Relaxed structures: Sc2Co3Ga

In Sc2Co3Ga, one Sc atom in 8 was replaced by Ti, Zr or Er. All runs used one cell of 24 atoms, in which the atoms and the lattice relaxed.

Sc2Co3Ga (R-3m), relaxed in PBEsol:
{"group": "R-3m", "cell": {"a": 4.97, "c": 11.46}, "sites": [["Co", "9d", 0, 0.5, 0.5], ["Ga", "3a", 0, 0, 0], ["Sc", "6c", 0, 0, 0.3753]]}

Ti substituting for Sc in Sc2Co3Ga (R-3m), 1 in 8, relaxed in PBEsol:
{"group": "R3m", "cell": {"a": 9.905, "c": 11.415}, "sites": [["Co", "9b", 0.0823, 0.1645, 0.1713], ["Co", "9b", 0.1659, 0.083, 0.8335], ["Co", "18c", 0.0887, 0.4205, 0.1646], ["Ga", "3a", 0, 0, 0.0017], ["Ga", "9b", 0.0002, 0.5001, 0.0004], ["Sc", "3a", 0, 0, 0.6216], ["Sc", "9b", 0.1668, 0.3336, 0.7085], ["Sc", "9b", 0.1679, 0.3359, 0.9582], ["Ti", "3a", 0, 0, 0.3731]]}

Ti substituting for Sc in Sc2Co3Ga (R-3m), 1 in 8, relaxed in r2SCAN:
{"group": "R3m", "cell": {"a": 9.977, "c": 11.445}, "sites": [["Co", "9b", 0.0821, 0.1642, 0.1718], ["Co", "9b", 0.1655, 0.0828, 0.8334], ["Co", "18c", 0.0893, 0.4208, 0.1647], ["Ga", "3a", 0, 0, 0.0018], ["Ga", "9b", 0.0003, 0.5002, 0.0007], ["Sc", "3a", 0, 0, 0.6215], ["Sc", "9b", 0.1668, 0.3335, 0.708], ["Sc", "9b", 0.168, 0.336, 0.9584], ["Ti", "3a", 0, 0, 0.3719]]}

Ti substituting for Sc in Sc2Co3Ga (R-3m), 1 in 8, relaxed in HSE06:
{"group": "R3m", "cell": {"a": 10.223, "c": 10.919}, "sites": [["Co", "9b", 0.0822, 0.1644, 0.1748], ["Co", "9b", 0.1644, 0.0822, 0.8345], ["Co", "18c", 0.0867, 0.4187, 0.166], ["Ga", "3a", 0, 0, 0.004], ["Ga", "9b", 0.1677, 0.3354, 0.3356], ["Sc", "3a", 0, 0, 0.6173], ["Sc", "9b", 0.001, 0.5005, 0.3673], ["Sc", "9b", 0.1682, 0.3364, 0.9648], ["Ti", "3a", 0, 0, 0.3514]]}

Zr substituting for Sc in Sc2Co3Ga (R-3m), 1 in 8, relaxed in PBEsol:
{"group": "R3m", "cell": {"a": 9.954, "c": 11.451}, "sites": [["Co", "9b", 0.0833, 0.1667, 0.1684], ["Co", "9b", 0.1672, 0.0836, 0.8342], ["Co", "18c", 0.0852, 0.4174, 0.1651], ["Ga", "3a", 0, 0, 0.001], ["Ga", "9b", 0.1676, 0.3351, 0.3331], ["Sc", "3a", 0, 0, 0.6299], ["Sc", "9b", 0.0012, 0.5006, 0.6233], ["Sc", "9b", 0.1673, 0.3345, 0.7079], ["Zr", "3a", 0, 0, 0.378]]}

Zr substituting for Sc in Sc2Co3Ga (R-3m), 1 in 8, relaxed in r2SCAN:
{"group": "R3m", "cell": {"a": 10.028, "c": 11.484}, "sites": [["Co", "9b", 0.0833, 0.1666, 0.1685], ["Co", "9b", 0.1674, 0.0837, 0.8342], ["Co", "18c", 0.0854, 0.4174, 0.1651], ["Ga", "3a", 0, 0, 0.0009], ["Ga", "9b", 0.1674, 0.3348, 0.3333], ["Sc", "3a", 0, 0, 0.6307], ["Sc", "9b", 0.0013, 0.5006, 0.6234], ["Sc", "9b", 0.1673, 0.3345, 0.7073], ["Zr", "3a", 0, 0, 0.3778]]}

Zr substituting for Sc in Sc2Co3Ga (R-3m), 1 in 8, relaxed in HSE06:
{"group": "R3m", "cell": {"a": 10.272, "c": 10.944}, "sites": [["Co", "9b", 0.0824, 0.1649, 0.1699], ["Co", "9b", 0.1682, 0.0841, 0.8351], ["Co", "18c", 0.0857, 0.4178, 0.1643], ["Ga", "3a", 0, 0, 0.0006], ["Ga", "9b", 0.1677, 0.3354, 0.3327], ["Sc", "3a", 0, 0, 0.6394], ["Sc", "9b", 0.0007, 0.5003, 0.6296], ["Sc", "9b", 0.1674, 0.3348, 0.7], ["Zr", "3a", 0, 0, 0.3722]]}

Er substituting for Sc in Sc2Co3Ga (R-3m), 1 in 8, spin-polarized, relaxed in PBEsol:
{"group": "R3m", "cell": {"a": 9.98, "c": 11.502}, "sites": [["Co", "9b", 0.0846, 0.1691, 0.164], ["Co", "9b", 0.1664, 0.0832, 0.8336], ["Co", "18c", 0.0014, 0.2554, 0.501], ["Er", "3a", 0, 0, 0.3755], ["Ga", "3a", 0, 0, 0], ["Ga", "9b", 0.1682, 0.3363, 0.3331], ["Sc", "3a", 0, 0, 0.6267], ["Sc", "9b", 0.0004, 0.5002, 0.3753], ["Sc", "9b", 0.0025, 0.5013, 0.6246]]}
